Relaxed structures: WTiSe2Te2

In WTiSe2Te2, one Te atom in 8 was replaced by S or I. All runs used one cell of 24 atoms, in which the atoms and the lattice relaxed.

WTiSe2Te2 (P-6m2), relaxed in rev-vdW-DF2 (VASP):
{"group": "P-6m2", "cell": {"a": 3.513, "c": 13.161}, "sites": [["Se", "2i", "2/3", "1/3", 0.3783], ["Te", "2h", "1/3", "2/3", 0.1392], ["Ti", "1d", "1/3", "2/3", 0.5], ["W", "1e", "2/3", "1/3", 0]]}

S substituting for Te in WTiSe2Te2 (P-6m2), 1 in 8, relaxed in rev-vdW-DF2 (VASP):
{"group": "P3m1", "cell": {"a": 6.969, "c": 13.182}, "sites": [["S", "1a", 0, 0, 0.1141], ["Se", "1b", "1/3", "2/3", 0.3774], ["Se", "1b", "1/3", "2/3", 0.6215], ["Se", "3d", 0.3323, 0.1662, 0.3771], ["Se", "3d", 0.3338, 0.1669, 0.6215], ["Te", "1a", 0, 0, 0.8558], ["Te", "3d", 0.5007, 0.0013, 0.1423], ["Te", "3d", 0.5008, 0.0017, 0.8655], ["Ti", "1a", 0, 0, 0.4994], ["Ti", "3d", 0.5001, 0.0002, 0.4993], ["W", "1b", "1/3", "2/3", 0.0038], ["W", "3d", 0.3195, 0.1598, 0.0037]]}

I substituting for Te in WTiSe2Te2 (P-6m2), 1 in 8, relaxed in rev-vdW-DF2 (VASP):
{"group": "P3m1", "cell": {"a": 7.006, "c": 13.217}, "sites": [["I", "1a", 0, 0, 0.1405], ["Se", "1b", "1/3", "2/3", 0.3779], ["Se", "1b", "1/3", "2/3", 0.6211], ["Se", "3d", 0.3331, 0.1666, 0.3777], ["Se", "3d", 0.3333, 0.1667, 0.6208], ["Te", "1a", 0, 0, 0.8615], ["Te", "3d", 0.001, 0.5005, 0.1405], ["Te", "3d", 0.5006, 0.0012, 0.8605], ["Ti", "1a", 0, 0, 0.4995], ["Ti", "3d", 0.0003, 0.5001, 0.4996], ["W", "1b", "1/3", "2/3", 0.0001], ["W", "3d", 0.3356, 0.1678, 0.0007]]}
